Relaxed structures: Ca4Te3Se

In Ca4Te3Se, every Ca atom was replaced by Mn, Zn or Sr. Each began in the structure of Ca4Te3Se, and the atoms and the lattice relaxed within its symmetry.

Mn4Te3Se (Pm-3m), held on the lattice of Ca4Te3Se, spin-polarized, relaxed in PBEsol (GPAW):
{"group": "Pm-3m", "cell": {"a": 6.204}, "sites": [["Mn", "1b", 0.5, 0.5, 0.5], ["Mn", "3d", 0, 0, 0.5], ["Se", "1a", 0, 0, 0], ["Te", "3c", 0, 0.5, 0.5]]}
